Relaxed structures: Ge3SiO8

In Ge3SiO8, every Si atom was replaced by Ti or Sn. Each began in the structure of Ge3SiO8, and the atoms and the lattice relaxed within its symmetry.

Ge3SiO8 (Pmmm), relaxed in WC (SIESTA):
{"group": "Pmmm", "cell": {"a": 2.871, "b": 6.191, "c": 6.232}, "sites": [["Ge", "1d", 0.5, 0, 0.5], ["Ge", "1f", 0.5, 0.5, 0], ["Ge", "1g", 0, 0.5, 0.5], ["O", "2m", 0, 0.2971, 0], ["O", "2n", 0, 0.1944, 0.5], ["O", "2s", 0.5, 0, 0.1837], ["O", "2t", 0.5, 0.5, 0.3052], ["Si", "1a", 0, 0, 0]]}

Ge3TiO8 (Pmmm), relaxed in WC (SIESTA):
{"group": "Pmmm", "cell": {"a": 2.92, "b": 6.369, "c": 6.387}, "sites": [["Ge", "1d", 0.5, 0, 0.5], ["Ge", "1f", 0.5, 0.5, 0], ["Ge", "1g", 0, 0.5, 0.5], ["O", "2o", 0.5, 0.1974, 0], ["O", "2p", 0.5, 0.307, 0.5], ["O", "2q", 0, 0, 0.3084], ["O", "2r", 0, 0.5, 0.1937], ["Ti", "1a", 0, 0, 0]]}

Ge3SnO8 (Pmmm), relaxed in WC (SIESTA):
{"group": "Pmmm", "cell": {"a": 3.018, "b": 6.422, "c": 6.475}, "sites": [["Ge", "1d", 0.5, 0, 0.5], ["Ge", "1f", 0.5, 0.5, 0], ["Ge", "1g", 0, 0.5, 0.5], ["O", "2o", 0.5, 0.2089, 0], ["O", "2p", 0.5, 0.3078, 0.5], ["O", "2q", 0, 0, 0.3177], ["O", "2r", 0, 0.5, 0.1927], ["Sn", "1a", 0, 0, 0]]}

Ge3TiO8 (Pmmm), held on the lattice of Ge3SiO8, relaxed in WC (SIESTA):
{"group": "Pmmm", "cell": {"a": 2.871, "b": 6.191, "c": 6.232}, "sites": [["Ge", "1d", 0.5, 0, 0.5], ["Ge", "1f", 0.5, 0.5, 0], ["Ge", "1g", 0, 0.5, 0.5], ["O", "2m", 0, 0.3072, 0], ["O", "2n", 0, 0.1959, 0.5], ["O", "2s", 0.5, 0, 0.2], ["O", "2t", 0.5, 0.5, 0.3049], ["Ti", "1a", 0, 0, 0]]}
